Relaxed structures: Ag3AsS4

In Ag3AsS4, one As atom in 4 was replaced by Li or Ir. All runs used one cell of 32 atoms, in which the atoms and the lattice relaxed.

Ag3AsS4 (Pmn21), relaxed in PBEsol:
{"group": "Pmn2_1", "cell": {"a": 7.738, "b": 6.869, "c": 6.541}, "sites": [["Ag", "2a", 0, 0.1479, 0.9847], ["Ag", "4b", 0.2386, 0.3166, 0.4563], ["As", "2a", 0, 0.8197, 0.4734], ["S", "2a", 0, 0.1174, 0.6015], ["S", "2a", 0, 0.8148, 0.1361], ["S", "4b", 0.2341, 0.6622, 0.5813]]}

Ag3AsS4 (Pmn21), relaxed in r2SCAN:
{"group": "Pmn2_1", "cell": {"a": 7.815, "b": 6.989, "c": 6.61}, "sites": [["Ag", "2a", 0, 0.1501, 0.9948], ["Ag", "4b", 0.232, 0.3088, 0.4526], ["As", "2a", 0, 0.8139, 0.4721], ["S", "2a", 0, 0.1021, 0.604], ["S", "2a", 0, 0.8131, 0.1412], ["S", "4b", 0.2293, 0.6585, 0.5767]]}

Ag3AsS4 (Pmn21), relaxed in PBE0:
{"group": "Pmn2_1", "cell": {"a": 7.913, "b": 6.991, "c": 6.658}, "sites": [["Ag", "2a", 0, 0.1446, 0.9816], ["Ag", "4b", 0.24, 0.316, 0.4582], ["As", "2a", 0, 0.8175, 0.474], ["S", "2a", 0, 0.1077, 0.594], ["S", "2a", 0, 0.8139, 0.147], ["S", "4b", 0.2265, 0.6675, 0.579]]}

Ag3AsS4 (Pmn21), relaxed in HSE06:
{"group": "Pmn2_1", "cell": {"a": 7.92, "b": 6.994, "c": 6.661}, "sites": [["Ag", "2a", 0, 0.1448, 0.9811], ["Ag", "4b", 0.2404, 0.3165, 0.4585], ["As", "2a", 0, 0.8178, 0.4739], ["S", "2a", 0, 0.1083, 0.5936], ["S", "2a", 0, 0.8142, 0.1467], ["S", "4b", 0.2265, 0.6678, 0.5792]]}

Li substituting for As in Ag3AsS4 (Pmn21), 1 in 4, relaxed in PBEsol:
32
Lattice="0 6.5819 6.5792 0 -6.688 6.6907 7.6791 -0.0531 6.635" pbc="T T T"
S 0 -0.14 2.61
Li 0 1.938 3.862
S 0 -5.668 5.822
S 2.03 -2.198 5.89
S 3.809 0.819 6.019
S 0 1.224 5.972
As 3.831 -1.26 6.773
Ag 0 -1.041 6.815
Ag 1.889 -4.437 6.868
Ag 0 5.351 6.995
Ag 1.931 1.986 7.147
S 3.977 -1.401 9.033
S 3.702 5.234 8.977
S 5.78 2.003 9.202
S 1.899 -4.632 9.258
S 0 -1.072 9.368
S 5.836 -4.528 9.646
S 1.843 2.107 9.59
Ag 6.297 -2.117 9.733
Ag 1.382 4.518 9.677
Ag 3.77 -5.814 10.225
Ag 2.026 -2.36 10.213
Ag 3.909 0.821 10.169
As 0 0.987 10.207
Ag 5.654 4.275 10.157
S 5.649 -2.251 12.525
S 5.639 4.214 12.641
S 2.04 -2.421 12.697
S 3.871 0.766 12.654
As 3.848 -1.313 13.408
Ag 5.79 -4.49 13.503
Ag 5.749 1.933 13.782

Li substituting for As in Ag3AsS4 (Pmn21), 1 in 4, relaxed in r2SCAN:
32
Lattice="0 6.7047 6.647 0 -6.7824 6.7291 7.774 -0.0388 6.688" pbc="T T T"
S 0 -0.027 2.523
Li 0 1.785 4.11
S 0 -5.798 5.862
S 2.043 -2.169 5.939
S 3.995 0.75 6.03
S 0 1.644 6.338
Ag 0 -0.782 6.588
As 3.884 -1.3 6.768
Ag 1.786 -4.389 7.011
Ag 0 5.326 6.967
Ag 2.227 1.82 7.349
S 3.97 -1.457 9.008
S 3.804 5.287 8.966
S 1.842 -4.765 9.411
S 0 -0.905 9.401
S 5.932 1.978 9.37
Ag 6.385 -2.04 9.695
Ag 1.389 4.703 9.654
S 5.973 -4.511 9.822
S 1.801 2.232 9.781
Ag 3.879 -5.9 10.145
Ag 3.895 0.843 10.104
Ag 5.826 4.353 10.217
Ag 1.948 -2.39 10.258
As 0 1.066 10.344
S 5.731 -2.208 12.627
S 3.779 0.711 12.718
S 2.152 -2.531 12.798
S 5.622 4.212 12.757
As 3.89 -1.339 13.456
Ag 5.988 -4.428 13.699
Ag 5.547 1.781 14.037

Ir substituting for As in Ag3AsS4 (Pmn21), 1 in 4, relaxed in PBEsol:
32
Lattice="0 6.8403 6.5479 0 -6.8159 6.5222 7.7571 0.0122 6.535" pbc="T T T"
S 0 -0.791 2.621
Ir 0 1.288 3.359
S 0 1.279 5.567
S 0 -5.594 5.688
S 3.871 0.847 5.868
S 2.03 -2.224 6
As 3.889 -1.21 6.697
Ag 0 5.729 6.696
Ag 2.053 -4.593 6.771
Ag 0 -0.869 6.777
Ag 1.951 2.114 6.833
S 3.947 -1.21 8.913
S 3.81 5.619 8.925
S 1.85 -4.51 9.219
S 0 -0.874 9.249
S 5.907 2.318 9.231
S 1.798 2.286 9.279
Ag 3.879 -5.754 9.903
Ag 3.878 1.074 9.915
As 0 1.196 10.038
Ag 1.986 -2.182 10.058
Ag 5.952 -2.182 10.07
Ag 1.805 4.646 10.083
Ag 5.771 4.646 10.071
S 3.886 0.859 12.403
S 2.078 -2.313 12.514
S 5.727 -2.212 12.535
S 5.679 4.515 12.527
As 3.869 -1.198 13.232
Ag 5.704 -4.581 13.306
Ag 5.806 2.126 13.368
S 5.959 2.298 15.814

Ir substituting for As in Ag3AsS4 (Pmn21), 1 in 4, relaxed in r2SCAN:
32
Lattice="0 6.9472 6.6377 0 -6.9206 6.6097 7.8519 0.0133 6.6237" pbc="T T T"
S 0 -0.75 2.661
Ir 0 1.324 3.427
S 0 1.312 5.637
S 0 -5.661 5.712
S 3.92 0.779 5.943
S 2.095 -2.27 6.101
As 3.932 -1.253 6.786
Ag 0 5.834 6.775
Ag 2.105 -4.701 6.876
Ag 0 -0.885 6.852
Ag 2.005 2.12 6.939
S 3.984 -1.235 8.979
S 3.868 5.699 8.993
S 1.842 -4.569 9.358
S 0 -0.802 9.384
S 1.785 2.33 9.427
S 6.01 2.365 9.372
Ag 3.919 -5.838 10.003
Ag 3.933 1.096 10.017
Ag 1.991 -2.195 10.202
Ag 6.037 -2.18 10.217
As 0 1.248 10.17
Ag 5.861 4.739 10.216
Ag 1.815 4.754 10.231
S 3.932 0.793 12.567
S 2.142 -2.34 12.704
S 5.757 -2.257 12.725
S 5.71 4.593 12.718
As 3.92 -1.24 13.409
Ag 5.747 -4.688 13.5
Ag 5.847 2.133 13.562
S 6.067 2.343 16.051

Ir substituting for As in Ag3AsS4 (Pmn21), 1 in 4, relaxed in PBE0:
32
Lattice="0 6.9738 6.6552 0 -6.9592 6.6398 7.9316 0.0073 6.6475" pbc="T T T"
S 0 -0.761 2.706
Ir 0 1.312 3.443
S 0 1.299 5.643
S 0 -5.671 5.702
S 3.955 0.773 6.012
S 2.157 -2.277 6.124
As 3.971 -1.259 6.81
Ag 0 5.916 6.807
Ag 2.097 -4.73 6.906
Ag 0 -0.931 6.854
Ag 2.012 2.173 6.935
S 4.012 -1.263 8.99
S 3.92 5.703 8.997
S 1.844 -4.635 9.417
S 0 -0.791 9.415
S 6.088 2.331 9.425
S 1.781 2.305 9.455
Ag 3.973 -5.915 10.081
Ag 3.959 1.051 10.089
Ag 1.996 -2.213 10.224
Ag 6.062 -2.214 10.239
As 0 1.25 10.185
Ag 1.87 4.753 10.247
Ag 5.935 4.753 10.232
S 3.976 0.78 12.659
S 2.178 -2.313 12.753
S 5.774 -2.27 12.771
S 5.754 4.654 12.761
As 3.96 -1.251 13.458
Ag 5.834 -4.723 13.553
Ag 5.919 2.18 13.583
S 6.151 2.312 16.103

Ir substituting for As in Ag3AsS4 (Pmn21), 1 in 4, relaxed in HSE06:
32
Lattice="0 6.9763 6.6563 0 -6.9624 6.6415 7.9372 0.007 6.6489" pbc="T T T"
S 0 -0.764 2.71
Ir 0 1.31 3.444
S 0 1.297 5.645
S 0 -5.675 5.705
S 3.959 0.777 6.015
S 2.159 -2.277 6.123
As 3.974 -1.258 6.812
Ag 0 5.917 6.813
Ag 2.096 -4.729 6.907
Ag 0 -0.932 6.858
Ag 2.01 2.175 6.933
S 4.014 -1.262 8.994
S 3.923 5.707 9.002
S 1.844 -4.64 9.419
S 0 -0.796 9.419
S 6.093 2.33 9.426
S 1.783 2.303 9.455
Ag 3.974 -5.915 10.086
Ag 3.964 1.055 10.093
Ag 1.999 -2.22 10.224
Ag 6.066 -2.218 10.238
As 0 1.248 10.188
Ag 5.938 4.749 10.231
Ag 1.872 4.752 10.245
S 3.979 0.784 12.664
S 2.179 -2.313 12.755
S 5.778 -2.27 12.772
S 5.759 4.657 12.762
As 3.963 -1.251 13.461
Ag 5.841 -4.722 13.556
Ag 5.927 2.182 13.582
S 6.154 2.31 16.104
